Relaxed structures: SrCa2Zn2

The amount of Cd in SrCa2Zn2 was varied, by putting it in place of one Ca atom in cells of 40, 20 and 10 atoms. In each cell the atoms and the lattice relaxed.

SrCa2Zn2 (P4/mbm), relaxed in PBEsol (our DFT code) (doubtful: the k-mesh, or the interpolation on it, may be too coarse):
{"group": "P4/mbm", "cell": {"a": 7.951, "c": 4.63}, "sites": [["Ca", "4h", 0.1663, 0.6663, 0.5], ["Sr", "2a", 0, 0, 0], ["Zn", "4g", 0.1138, 0.3862, 0]]}

SrCa2Zn2 (P4/mbm), relaxed in LDA (VASP) (doubtful: the k-mesh, or the interpolation on it, may be too coarse):
{"group": "P4/mbm", "cell": {"a": 7.797, "c": 4.554}, "sites": [["Ca", "4h", 0.1659, 0.6659, 0.5], ["Sr", "2a", 0, 0, 0], ["Zn", "4g", 0.114, 0.386, 0]]}

SrCa2Zn2 (P4/mbm), relaxed in revTPSS (VASP) (doubtful: the k-mesh, or the interpolation on it, may be too coarse):
{"group": "P4/mbm", "cell": {"a": 7.925, "c": 4.595}, "sites": [["Ca", "4h", 0.1669, 0.6669, 0.5], ["Sr", "2a", 0, 0, 0], ["Zn", "4g", 0.1141, 0.3859, 0]]}

SrCa2Zn2 (P4/mbm), relaxed in HISS (our DFT code) (doubtful: the k-mesh, or the interpolation on it, may be too coarse):
{"group": "P4/mbm", "cell": {"a": 8.17, "c": 4.811}, "sites": [["Ca", "4h", 0.1673, 0.6673, 0.5], ["Sr", "2a", 0, 0, 0], ["Zn", "4g", 0.1127, 0.3873, 0]]}

SrCa2Zn2 (P4/mbm), relaxed in HSE06 (our DFT code) (doubtful: the k-mesh, or the interpolation on it, may be too coarse):
{"group": "P4/mbm", "cell": {"a": 8.173, "c": 4.768}, "sites": [["Ca", "4h", 0.167, 0.667, 0.5], ["Sr", "2a", 0, 0, 0], ["Zn", "4g", 0.1137, 0.3863, 0]]}

Cd substituting for Ca in SrCa2Zn2 (P4/mbm), 6.25% Cd, relaxed in r2SCAN (our DFT code):
{"group": "Imm2", "cell": {"a": 11.338, "b": 18.347, "c": 11.59}, "sites": [["Ca", "2a", 0, 0, 0.3355], ["Ca", "2b", 0, 0.5, 0.3318], ["Ca", "2b", 0, 0.5, 0.6652], ["Ca", "4c", 0.1645, 0, 0.008], ["Ca", "4c", 0.1705, 0.5, 0.9974], ["Ca", "4d", 0, 0.2541, 0.6619], ["Ca", "4d", 0, 0.2548, 0.332], ["Ca", "8e", 0.1703, 0.253, 0.0026], ["Cd", "2a", 0, 0, 0.6269], ["Sr", "8e", 0.2318, 0.1171, 0.7477], ["Sr", "8e", 0.2498, 0.3737, 0.7502], ["Zn", "4d", 0, 0.1267, 0.1216], ["Zn", "4d", 0, 0.1315, 0.9054], ["Zn", "4d", 0, 0.3768, 0.8908], ["Zn", "4d", 0, 0.3784, 0.1168], ["Zn", "8e", 0.1116, 0.1254, 0.4965], ["Zn", "8e", 0.116, 0.3771, 0.4962]]}

Cd substituting for Ca in SrCa2Zn2 (P4/mbm), 6.25% Cd, relaxed in PBEsol (our DFT code):
{"group": "Imm2", "cell": {"a": 11.301, "b": 17.771, "c": 11.474}, "sites": [["Ca", "2a", 0, 0, 0.3345], ["Ca", "2a", 0, 0, 0.667], ["Ca", "2b", 0, 0.5, 0.6627], ["Ca", "4c", 0.1645, 0.5, 0.9934], ["Ca", "4c", 0.1677, 0, 0.0031], ["Ca", "4d", 0, 0.2466, 0.6664], ["Ca", "4d", 0, 0.2473, 0.3373], ["Ca", "8e", 0.1694, 0.2479, 0.9981], ["Cd", "2b", 0, 0.5, 0.3595], ["Sr", "8e", 0.2361, 0.3824, 0.2525], ["Sr", "8e", 0.2498, 0.3737, 0.7495], ["Zn", "4d", 0, 0.1228, 0.8822], ["Zn", "4d", 0, 0.1243, 0.1131], ["Zn", "4d", 0, 0.3703, 0.1037], ["Zn", "4d", 0, 0.3737, 0.8796], ["Zn", "8e", 0.1136, 0.3764, 0.5017], ["Zn", "8e", 0.1179, 0.1233, 0.5029]]}

Cd substituting for Ca in SrCa2Zn2 (P4/mbm), 6.25% Cd, relaxed in HISS (our DFT code):
{"group": "Imm2", "cell": {"a": 11.6, "b": 18.487, "c": 11.806}, "sites": [["Ca", "2a", 0, 0, 0.3354], ["Ca", "2b", 0, 0.5, 0.331], ["Ca", "2b", 0, 0.5, 0.6669], ["Ca", "4c", 0.1656, 0, 0.0081], ["Ca", "4c", 0.1698, 0.5, 0.997], ["Ca", "4d", 0, 0.2538, 0.6635], ["Ca", "4d", 0, 0.2547, 0.332], ["Ca", "8e", 0.1712, 0.2522, 0.0024], ["Cd", "2a", 0, 0, 0.6315], ["Sr", "8e", 0.2338, 0.1174, 0.7474], ["Sr", "8e", 0.2496, 0.1263, 0.2509], ["Zn", "4d", 0, 0.1264, 0.1206], ["Zn", "4d", 0, 0.1305, 0.9009], ["Zn", "4d", 0, 0.3758, 0.8887], ["Zn", "4d", 0, 0.3775, 0.1167], ["Zn", "8e", 0.1121, 0.1248, 0.4974], ["Zn", "8e", 0.1168, 0.3772, 0.497]]}

Cd substituting for Ca in SrCa2Zn2 (P4/mbm), 6.25% Cd, relaxed in HSE06 (our DFT code):
{"group": "Imm2", "cell": {"a": 11.606, "b": 18.369, "c": 11.779}, "sites": [["Ca", "2a", 0, 0, 0.3336], ["Ca", "2a", 0, 0, 0.6682], ["Ca", "2b", 0, 0.5, 0.663], ["Ca", "4c", 0.1654, 0.5, 0.9927], ["Ca", "4c", 0.1686, 0, 0.0032], ["Ca", "4d", 0, 0.2459, 0.6675], ["Ca", "4d", 0, 0.2466, 0.3366], ["Ca", "8e", 0.1702, 0.2481, 0.998], ["Cd", "2b", 0, 0.5, 0.3607], ["Sr", "8e", 0.2355, 0.3823, 0.2527], ["Sr", "8e", 0.2495, 0.3738, 0.7493], ["Zn", "4d", 0, 0.1229, 0.8823], ["Zn", "4d", 0, 0.1244, 0.1131], ["Zn", "4d", 0, 0.3703, 0.1022], ["Zn", "4d", 0, 0.3738, 0.8793], ["Zn", "8e", 0.1132, 0.3754, 0.5022], ["Zn", "8e", 0.1177, 0.1231, 0.5029]]}

Cd substituting for Ca in SrCa2Zn2 (P4/mbm), 12.5% Cd, relaxed in r2SCAN (our DFT code):
{"group": "Imm2", "cell": {"a": 9.433, "b": 10.786, "c": 11.822}, "sites": [["Ca", "2a", 0, 0, 0.6809], ["Ca", "2b", 0, 0.5, 0.163], ["Ca", "2b", 0, 0.5, 0.8507], ["Ca", "4d", 0, 0.1731, 0.9758], ["Ca", "4d", 0, 0.3244, 0.5095], ["Cd", "2a", 0, 0, 0.4111], ["Sr", "8e", 0.2204, 0.2167, 0.2527], ["Zn", "4c", 0.2411, 0.5, 0.3606], ["Zn", "4c", 0.2471, 0, 0.0699], ["Zn", "8e", 0.2476, 0.3829, 0.0129]]}

Cd substituting for Ca in SrCa2Zn2 (P4/mbm), 12.5% Cd, relaxed in PBEsol (our DFT code):
{"group": "Imm2", "cell": {"a": 9.195, "b": 10.723, "c": 11.671}, "sites": [["Ca", "2a", 0, 0, 0.3395], ["Ca", "2a", 0, 0, 0.6552], ["Ca", "2b", 0, 0.5, 0.8211], ["Ca", "4d", 0, 0.1748, 0.9894], ["Ca", "4d", 0, 0.327, 0.525], ["Cd", "2b", 0, 0.5, 0.0946], ["Sr", "8e", 0.2187, 0.28, 0.2468], ["Zn", "4c", 0.2388, 0, 0.1375], ["Zn", "4c", 0.2465, 0.5, 0.423], ["Zn", "8e", 0.2479, 0.1187, 0.4882]]}

Cd substituting for Ca in SrCa2Zn2 (P4/mbm), 12.5% Cd, relaxed in HISS (our DFT code):
{"group": "Imm2", "cell": {"a": 9.567, "b": 10.965, "c": 12.023}, "sites": [["Ca", "2a", 0, 0, 0.3396], ["Ca", "2a", 0, 0, 0.6524], ["Ca", "2b", 0, 0.5, 0.8183], ["Ca", "4d", 0, 0.1763, 0.9886], ["Ca", "4d", 0, 0.3254, 0.5259], ["Cd", "2b", 0, 0.5, 0.0883], ["Sr", "8e", 0.2185, 0.2829, 0.2469], ["Zn", "4c", 0.2381, 0, 0.1396], ["Zn", "4c", 0.2449, 0.5, 0.4285], ["Zn", "8e", 0.2482, 0.118, 0.4872]]}

Cd substituting for Ca in SrCa2Zn2 (P4/mbm), 12.5% Cd, relaxed in HSE06 (our DFT code):
{"group": "Imm2", "cell": {"a": 9.519, "b": 10.978, "c": 11.987}, "sites": [["Ca", "2a", 0, 0, 0.6803], ["Ca", "2b", 0, 0.5, 0.1604], ["Ca", "2b", 0, 0.5, 0.8464], ["Ca", "4d", 0, 0.1741, 0.9743], ["Ca", "4d", 0, 0.3241, 0.5115], ["Cd", "2a", 0, 0, 0.4084], ["Sr", "8e", 0.2188, 0.2185, 0.2533], ["Zn", "4c", 0.2384, 0.5, 0.3606], ["Zn", "4c", 0.2453, 0, 0.0739], ["Zn", "8e", 0.2475, 0.3813, 0.0127]]}

Cd substituting for Ca in SrCa2Zn2 (P4/mbm), 25% Cd, relaxed in r2SCAN (our DFT code):
10
Lattice="0 0 4.5762 8.0528 0.6701 0 0.6701 8.0528 0" pbc="T T T"
Zn 5.344 1.653 0
Zn 1.023 2.915 0
Sr 3.899 4.775 0
Zn 7.276 5.385 0
Sr 1.083 7.59 0
Zn 4.285 7.976 0
Ca 2.872 1.825 2.288
Ca 6.856 3.164 2.288
Cd 1.099 4.79 2.288
Ca 6.186 7.233 2.288

Cd substituting for Ca in SrCa2Zn2 (P4/mbm), 25% Cd, relaxed in PBEsol (our DFT code):
10
Lattice="0 0 4.5187 7.9463 0.6522 0 0.6522 7.9463 0" pbc="T T T"
Zn 5.277 1.63 0
Zn 1.022 2.87 0
Sr 3.846 4.693 0
Zn 7.169 5.322 0
Sr 1.046 7.493 0
Zn 4.193 7.84 0
Ca 2.836 1.792 2.259
Ca 6.772 3.125 2.259
Cd 1.095 4.742 2.259
Ca 6.091 7.135 2.259

Cd substituting for Ca in SrCa2Zn2 (P4/mbm), 25% Cd, relaxed in LDA (VASP):
10
Lattice="0 0 4.4768 7.7702 0.6213 0 0.6213 7.7702 0" pbc="T T T"
Zn 5.178 1.604 0
Zn 0.989 2.793 0
Sr 3.741 4.576 0
Zn 6.988 5.185 0
Sr 1.001 7.316 0
Zn 4.095 7.669 0
Ca 2.768 1.739 2.238
Ca 6.62 3.045 2.238
Cd 1.067 4.642 2.238
Ca 5.934 6.964 2.238

Cd substituting for Ca in SrCa2Zn2 (P4/mbm), 25% Cd, relaxed in revTPSS (VASP):
10
Lattice="0 0 4.4979 7.9018 0.6417 0 0.6417 7.9018 0" pbc="T T T"
Zn 5.249 1.619 0
Zn 1.016 2.853 0
Sr 3.821 4.661 0
Zn 7.125 5.288 0
Sr 1.031 7.451 0
Zn 4.158 7.788 0
Ca 2.818 1.776 2.249
Ca 6.729 3.099 2.249
Cd 1.094 4.724 2.249
Ca 6.048 7.09 2.249

Cd substituting for Ca in SrCa2Zn2 (P4/mbm), 25% Cd, relaxed in HISS (our DFT code):
10
Lattice="0 0 4.6422 8.1824 0.6957 0 0.6957 8.1824 0" pbc="T T T"
Zn 5.429 1.686 0
Zn 1.059 2.96 0
Sr 3.967 4.856 0
Zn 7.399 5.498 0
Sr 1.112 7.711 0
Zn 4.356 8.099 0
Ca 2.928 1.867 2.321
Ca 6.971 3.228 2.321
Cd 1.119 4.862 2.321
Ca 6.306 7.367 2.321

Cd substituting for Ca in SrCa2Zn2 (P4/mbm), 25% Cd, relaxed in HSE06 (our DFT code):
10
Lattice="0 0 4.658 8.1468 0.6832 0 0.6832 8.1468 0" pbc="T T T"
Zn 5.416 1.685 0
Zn 1.051 2.931 0
Sr 3.947 4.822 0
Zn 7.346 5.466 0
Sr 1.09 7.679 0
Zn 4.325 8.057 0
Ca 2.914 1.848 2.329
Ca 6.941 3.209 2.329
Cd 1.126 4.858 2.329
Ca 6.263 7.329 2.329
